Relaxed structures: ZrPtPd2

One point defect at a time was put into ZrPtPd2: Pd-on-Zr antisite; Pt vacancy. The perfect cell has 32 atoms. Its lattice was held, and the atoms relaxed.

A neutral Pd-on-Zr antisite in ZrPtPd2 (P4/mmm), 32-atom cell, relaxed in r2SCAN:
{"group": "I4/mmm", "cell": {"a": 11.271, "c": 8.095}, "sites": [["Pd", "2a", 0, 0, 0], ["Pd", "16k", 0.1252, 0.3748, 0.25], ["Pd", "16m", 0.125, 0.125, 0.2497], ["Pt", "8i", 0, 0.2518, 0], ["Pt", "8j", 0, 0.2496, 0.5], ["Zr", "2b", 0, 0, 0.5], ["Zr", "4c", 0, 0.5, 0], ["Zr", "8h", 0.249, 0.249, 0.5]]}

A neutral Pd-on-Zr antisite in ZrPtPd2 (P4/mmm), 32-atom cell, relaxed in PBEsol:
{"group": "I4/mmm", "cell": {"a": 11.203, "c": 8.021}, "sites": [["Pd", "2a", 0, 0, 0], ["Pd", "16k", 0.1252, 0.3748, 0.25], ["Pd", "16m", 0.1248, 0.1248, 0.2496], ["Pt", "8i", 0, 0.2511, 0], ["Pt", "8j", 0, 0.2496, 0.5], ["Zr", "2b", 0, 0, 0.5], ["Zr", "4c", 0, 0.5, 0], ["Zr", "8h", 0.2491, 0.2491, 0.5]]}

A neutral Pd-on-Zr antisite in ZrPtPd2 (P4/mmm), 32-atom cell, relaxed in r2SCAN+SOC:
{"group": "I4/mmm", "cell": {"a": 11.269, "c": 8.091}, "sites": [["Pd", "2a", 0, 0, 0], ["Pd", "16k", 0.1252, 0.3748, 0.25], ["Pd", "16m", 0.125, 0.125, 0.2498], ["Pt", "8i", 0, 0.2515, 0], ["Pt", "8j", 0, 0.2496, 0.5], ["Zr", "2b", 0, 0, 0.5], ["Zr", "4c", 0, 0.5, 0], ["Zr", "8h", 0.2489, 0.2489, 0.5]]}

A neutral Pt vacancy in ZrPtPd2 (P4/mmm), 32-atom cell, relaxed in r2SCAN:
{"group": "I4/mmm", "cell": {"a": 11.271, "c": 8.095}, "sites": [["Pd", "16k", 0.1251, 0.3749, 0.25], ["Pd", "16m", 0.1246, 0.1246, 0.2494], ["Pt", "2b", 0, 0, 0.5], ["Pt", "4c", 0, 0.5, 0], ["Pt", "8h", 0.2473, 0.2473, 0], ["Zr", "8i", 0, 0.2464, 0], ["Zr", "8j", 0, 0.2502, 0.5]]}

A neutral Pt vacancy in ZrPtPd2 (P4/mmm), 32-atom cell, relaxed in PBEsol:
{"group": "I4/mmm", "cell": {"a": 11.203, "c": 8.021}, "sites": [["Pd", "16k", 0.1251, 0.3749, 0.25], ["Pd", "16m", 0.1247, 0.1247, 0.2499], ["Pt", "2b", 0, 0, 0.5], ["Pt", "4c", 0, 0.5, 0], ["Pt", "8h", 0.2475, 0.2475, 0], ["Zr", "8i", 0, 0.2458, 0], ["Zr", "8j", 0, 0.2504, 0.5]]}

A neutral Pt vacancy in ZrPtPd2 (P4/mmm), 32-atom cell, relaxed in r2SCAN+SOC:
{"group": "I4/mmm", "cell": {"a": 11.269, "c": 8.091}, "sites": [["Pd", "16k", 0.1251, 0.3749, 0.25], ["Pd", "16m", 0.1247, 0.1247, 0.2496], ["Pt", "2b", 0, 0, 0.5], ["Pt", "4c", 0, 0.5, 0], ["Pt", "8h", 0.2472, 0.2472, 0], ["Zr", "8i", 0, 0.2465, 0], ["Zr", "8j", 0, 0.2501, 0.5]]}
